Relaxed structures: InAl5P5Sb

One point defect at a time was put into InAl5P5Sb: Sb-on-Al antisite (site 4 of 5); P vacancy (site 3 of 5). The perfect cell has 36 atoms. Its lattice was held, and the atoms relaxed.

InAl5P5Sb (Cm), relaxed in optPBE-vdW (VASP):
{"group": "Cm", "cell": {"a": 13.398, "b": 4.033, "c": 11.427, "beta": 115.28}, "sites": [["Al", "2a", 0.0032, 0, 0.9985], ["Al", "2a", 0.1691, 0.5, 0.3344], ["Al", "2a", 0.175, 0.5, 0.8466], ["Al", "2a", 0.3173, 0, 0.6706], ["Al", "2a", 0.4999, 0.5, 0.4841], ["In", "2a", 0.3363, 0, 0.1649], ["P", "2a", 0.012, 0.5, 0.1224], ["P", "2a", 0.1618, 0, 0.9523], ["P", "2a", 0.1653, 0, 0.4533], ["P", "2a", 0.3316, 0.5, 0.7984], ["P", "2a", 0.3318, 0.5, 0.298], ["Sb", "2a", 0.4967, 0, 0.6266]]}

A neutral Sb-on-Al antisite (site 4 of 5) in InAl5P5Sb (Cm), 36-atom cell, relaxed in r2SCAN (VASP):
36
Lattice="6.6369 5.9953 -0.0014 -6.6369 5.9953 0.0014 -4.8291 0 10.2374" pbc="T T T"
Al 0.067 3.98 0.048
Al 0.067 8.011 0.048
P -0.419 1.997 1.245
P -0.419 9.994 1.245
P -0.462 5.995 1.265
In -2.935 1.982 1.687
In -2.987 5.995 1.694
In -2.935 10.008 1.687
P -3.652 3.977 3.034
P 2.928 5.995 3.021
P -3.652 8.014 3.034
Al 0.646 2.043 3.36
Al 0.6 5.995 3.423
Al 0.646 9.947 3.36
P -6.678 5.995 4.274
P 0.003 4.006 4.659
P 0.003 7.984 4.659
Al 4.326 5.995 4.865
Al -2.357 3.983 4.96
Al -2.357 8.008 4.96
Sb -3.006 1.961 6.416
Sb -3.145 5.995 6.423
Sb -3.006 10.03 6.416
Al 1.024 4.065 6.867
Sb -5.974 5.995 6.89
Al 1.024 7.926 6.867
P 0.524 5.995 8.167
P -6.053 3.729 8.337
P -6.053 8.261 8.337
Al -8.372 3.951 8.698
Al -1.796 5.995 8.684
Al -8.372 8.039 8.698
P -9.05 5.995 9.731
P -2.457 4.012 9.781
P -2.457 7.979 9.781
Al -11.395 5.995 10.209

A neutral Sb-on-Al antisite (site 4 of 5) in InAl5P5Sb (Cm), 36-atom cell, relaxed in PBEsol (VASP):
36
Lattice="6.626 5.989 -0.0006 -6.626 5.989 0.0006 -4.8198 0 10.2198" pbc="T T T"
Al 0.071 3.98 0.054
Al 0.071 7.998 0.054
P -0.42 1.992 1.243
P -0.42 9.986 1.243
P -0.473 5.989 1.265
In -2.924 1.977 1.683
In -2.993 5.989 1.692
In -2.924 10.001 1.683
P -3.64 3.968 3.023
P 2.925 5.989 3.008
P -3.64 8.01 3.023
Al 0.65 2.055 3.357
Al 0.597 5.989 3.416
Al 0.65 9.923 3.357
P -6.642 5.989 4.266
P 0.002 4.009 4.654
P 0.002 7.969 4.654
Al 4.336 5.989 4.846
Al -2.36 3.992 4.962
Al -2.36 7.986 4.962
Sb -2.987 1.952 6.406
Sb -3.201 5.989 6.424
Sb -2.987 10.026 6.406
Al 1.03 4.067 6.849
Al 1.03 7.911 6.849
Sb -6.038 5.989 6.885
P 0.518 5.989 8.151
P -6.024 3.727 8.314
P -6.024 8.251 8.314
Al -8.343 3.946 8.686
Al -1.804 5.989 8.66
Al -8.343 8.032 8.686
P -9.029 5.989 9.71
P -2.446 4.007 9.77
P -2.446 7.971 9.77
Al -11.375 5.989 10.186

A neutral Sb-on-Al antisite (site 4 of 5) in InAl5P5Sb (Cm), 36-atom cell, relaxed in optPBE-vdW (VASP):
36
Lattice="6.6992 6.0497 -0.0025 -6.6992 6.0497 0.0025 -4.8759 0 10.3339" pbc="T T T"
Al 0.064 4.016 0.047
Al 0.064 8.083 0.047
P -0.416 2.016 1.256
P -0.461 6.05 1.275
P -0.416 10.083 1.256
In -2.966 2.001 1.702
In -3.016 6.05 1.709
In -2.966 10.098 1.702
P -3.69 4.015 3.072
P 2.948 6.05 3.056
P -3.69 8.085 3.072
Al 0.65 2.058 3.393
Al 0.65 10.041 3.393
Al 0.601 6.05 3.456
P -6.758 6.05 4.314
P 0.005 4.039 4.7
P 0.005 8.061 4.7
Al 4.356 6.05 4.915
Al -2.372 4.011 5.004
Al -2.372 8.088 5.004
Sb -3.042 1.98 6.478
Sb -3.13 6.05 6.476
Sb -3.042 10.119 6.478
Al 1.027 4.1 6.933
Sb -5.992 6.05 6.946
Al 1.027 7.999 6.933
P 0.532 6.05 8.245
P -6.124 3.761 8.42
P -6.124 8.338 8.42
Al -8.458 3.987 8.781
Al -1.804 6.05 8.77
Al -8.458 8.113 8.781
P -9.141 6.05 9.82
P -2.489 4.05 9.867
P -2.489 8.05 9.867
Al -11.501 6.05 10.307

A neutral P vacancy (site 3 of 5) in InAl5P5Sb (Cm), 36-atom cell, spin-polarized, relaxed in r2SCAN (VASP):
35
Lattice="6.6369 5.9953 -0.0014 -6.6369 5.9953 0.0014 -4.8291 0 10.2374" pbc="T T T"
Al 0.033 4.01 -0.001
Al 0.033 7.98 -0.001
P -0.503 2.001 1.228
P -0.503 9.99 1.228
P -0.43 5.995 1.302
In 3.596 4.028 1.721
In -2.994 5.995 1.7
In 3.596 7.963 1.721
P -3.758 4.017 3.067
P -3.758 7.973 3.067
P 3.14 5.995 3.211
Al 0.52 2.044 3.374
Al 0.74 5.995 3.45
Al 0.52 9.947 3.374
P -0.026 4.016 4.654
P -0.026 7.974 4.654
Al -8.25 5.995 4.896
Al -2.392 4.014 4.974
Al -2.392 7.977 4.974
Sb -2.945 1.883 6.328
Sb -2.945 10.107 6.328
Sb -3.25 5.995 6.409
Al 1.045 4.026 6.839
Al 1.045 7.965 6.839
Al -5.886 5.995 6.915
P 0.52 5.995 8.143
P -6.074 3.947 8.196
P -6.074 8.043 8.196
Al -1.823 5.995 8.63
Al -8.402 3.968 8.656
Al -8.402 8.022 8.656
P -9.081 5.995 9.741
P -2.474 4.007 9.76
P -2.474 7.984 9.76
Al -11.435 5.995 10.203

A neutral P vacancy (site 3 of 5) in InAl5P5Sb (Cm), 36-atom cell, spin-polarized, relaxed in PBEsol (VASP):
35
Lattice="6.626 5.989 -0.0006 -6.626 5.989 0.0006 -4.8198 0 10.2198" pbc="T T T"
Al 0.026 4.01 0.002
Al 0.026 7.968 0.002
P -0.512 2.001 1.239
P -0.512 9.977 1.239
P -0.431 5.989 1.311
In 3.584 4.016 1.721
In -2.992 5.989 1.708
In 3.584 7.962 1.721
P -3.77 4.015 3.063
P -3.77 7.963 3.063
P 3.167 5.989 3.217
Al 0.489 2.014 3.413
Al 0.489 9.964 3.413
Al 0.758 5.989 3.451
P -0.022 4.023 4.648
P -0.022 7.955 4.648
Al -8.152 5.989 4.832
Al -2.386 4.008 4.96
Al -2.386 7.97 4.96
Sb -2.929 1.851 6.296
Sb -2.929 10.127 6.296
Sb -3.255 5.989 6.402
Al 1.047 4.029 6.824
Al 1.047 7.949 6.824
Al -5.89 5.989 6.858
P 0.524 5.989 8.137
P -6.059 3.949 8.163
P -6.059 8.029 8.163
Al -8.388 3.969 8.634
Al -1.817 5.989 8.622
Al -8.388 8.009 8.634
P -2.472 3.999 9.744
P -9.061 5.989 9.73
P -2.472 7.979 9.744
Al -11.419 5.989 10.197

A neutral P vacancy (site 3 of 5) in InAl5P5Sb (Cm), 36-atom cell, spin-polarized, relaxed in optPBE-vdW (VASP):
35
Lattice="6.6992 6.0497 -0.0025 -6.6992 6.0497 0.0025 -4.8759 0 10.3339" pbc="T T T"
P -0.498 2.023 1.238
P -0.498 10.077 1.238
P -0.421 6.05 1.314
In 3.632 4.068 1.736
In -3.021 6.05 1.718
In 3.632 8.031 1.736
P -3.796 4.051 3.104
P -3.796 8.049 3.104
P 3.187 6.05 3.265
Al 0.523 2.075 3.416
Al 0.523 10.024 3.416
Al 0.755 6.05 3.489
P -0.031 4.065 4.7
P -0.031 8.035 4.7
Al -2.417 4.048 5.024
Al -8.289 6.05 4.957
Al -2.417 8.052 5.024
Sb -2.983 1.895 6.388
Sb -2.983 10.205 6.388
Sb -3.284 6.05 6.468
Al 1.047 4.065 6.905
Al -5.953 6.05 6.942
Al 1.047 8.035 6.905
P 0.521 6.05 8.226
P -6.142 3.991 8.263
P -6.142 8.109 8.263
Al -8.489 4.004 8.736
Al -1.842 6.05 8.712
Al -8.489 8.095 8.736
P -2.503 4.044 9.844
P -9.168 6.05 9.828
P -2.503 8.055 9.844
Al -4.843 4.052 10.325
Al -11.54 6.05 10.303
Al -4.843 8.047 10.325
